RbSbSeTe (R3m)

RbSbSeTe was modelled from KBiSeTe (R3m) by replacing Bi by Sb, then replacing K by Rb.

We optimised the atoms and lattice with plane-wave HSE06 in VASP, keeping the symmetry. We then ran RPA@r2SCAN (VASP) on the result. For comparison we relaxed it with r2SCAN (VASP) and the machine-learned potential PET-OMAD-S.

Computing times, on virtual CPUs of a shared Intel Xeon server
Method | k-points | One run
HSE06 (VASP) | 4×4×4 | 8.7 min on 2 CPUs
r2SCAN (VASP) | 9×9×9 | 3 min on 1 CPU
LMBJ (VASP) | 9×9×9 | 12 min on 1 CPU
B3PW91 (VASP) | 4×4×4 | 2.3 min on 8 CPUs
RPA@r2SCAN (VASP) | n/a | 41 min on 16 CPUs
PET-OMAD-S | n/a | under 1 s on 1 CPU
One run is the wall time to compute the 4-atom cell from scratch, at fixed geometry with those k-points, plus any analysis of its bands, orbitals and charges, which differs between methods. Semilocal runs correct the energies, forces and stresses of HSE06 (VASP) and B3PW91 (VASP) for a coarse k-mesh, and a single run's time leaves them out. The RPA's time for a cell covers about twenty starts of its program, on the primitive cell and several k-meshes, which count as one run.

Spin-orbit coupling is left out of the properties listed below, though the crystal holds Sb and Te. The RPA's numerical error is about 5 meV per atom in a crystal with a clear gap and 15 in one without, or at times three times that, so it doesn't resolve smaller differences. The HSE06 k-mesh is coarse, which can put its gap about 0.05 eV off.

Trigonal, R3m (No. 160, hexagonal axes), with a = 4.347 Å, c = 24.867 Å
Rb 3a (0, 0, 0.0005)
Se 3a (0, 0, 0.7607)
Te 3a (0, 0, 0.2246)
Sb 3a (0, 0, 0.4880)

Rb has 3 Se at 3.42 and 3 Te at 3.70 Å; Sb has 3 Se at 2.93 and 3 Te at 3.05 Å.

At 0 K, PET-OMAD-S finds no imaginary vibration in a supercell of 16 atoms.

Property | HSE06 | r2SCAN | RPA@r2SCAN | PET-OMAD-S
Band gap (eV) | 1.26 | 1.02 | n/a | n/a
Formation energy (eV/atom) | −0.626 | −0.687 | −0.656 | −0.577
Volume per atom (Å³) | 33.91 | 34.24 | n/a | 33.23
Bulk modulus (GPa) | n/a | n/a | n/a | 29
Harmonic-mean electron mass (m_e) | 0.169 | 0.173 | n/a | n/a

In HSE06 the gap is indirect. The hybrid B3PW91 in the program VASP disagrees on the band gap, giving 1.68 eV. Local-orbital LDA in the program SIESTA disagrees on the band gap, giving 0.70 eV.